Relaxed structures: ScNiSi

The amount of Hf in ScNiSi was varied, by putting it in place of one Sc atom in cells of 24 and 12 atoms. In each cell the atoms and the lattice relaxed.

Hf substituting for Sc in ScNiSi (Pnma), 12.5% Hf, relaxed in PBE (VASP):
24
Lattice="-6.4289 4.0077 0.0023 6.4289 4.0077 -0.0023 0.0025 -4.0077 -6.9598" pbc="T T T"
Ni -2.02 0.991 -6.403
Ni 4.409 1.013 -6.406
Si -4.499 1.006 -6.304
Si 1.93 0.998 -6.306
Sc 0.04 3.006 -5.555
Hf 0.049 -1.002 -5.544
Sc -3.159 3.006 -4.889
Sc 3.248 3.006 -4.888
Si -1.279 0.998 -4.134
Si 5.149 1.006 -4.136
Ni -5.247 1.008 -4.036
Ni 1.182 0.996 -4.038
Ni -1.184 3.006 -2.941
Ni 5.237 3.006 -2.928
Si -5.141 3.006 -2.829
Si 1.283 3.006 -2.832
Sc -3.254 1.002 -2.066
Sc 3.175 1.002 -2.068
Sc -0.04 0.997 -1.411
Sc -0.04 5.015 -1.411
Si -1.895 3.006 -0.653
Si 4.479 3.006 -0.647
Ni -4.383 3.006 -0.545
Ni 1.992 3.006 -0.547

Hf substituting for Sc in ScNiSi (Pnma), 25% Hf, relaxed in PBE (VASP):
12
Lattice="0 -3.9987 0 -6.4266 0 0.0034 0.0036 0 -6.963" pbc="T T T"
Ni -2.018 -2.999 -6.401
Si -4.504 -2.999 -6.302
Hf -6.386 -1 -5.556
Sc -3.172 -1 -4.883
Si -1.278 -2.999 -4.139
Ni -5.249 -2.999 -4.04
Ni -1.185 -1 -2.942
Si -5.14 -1 -2.833
Sc -3.247 -2.999 -2.066
Sc -0.034 -2.999 -1.406
Si -1.91 -1 -0.65
Ni -4.414 -1 -0.541
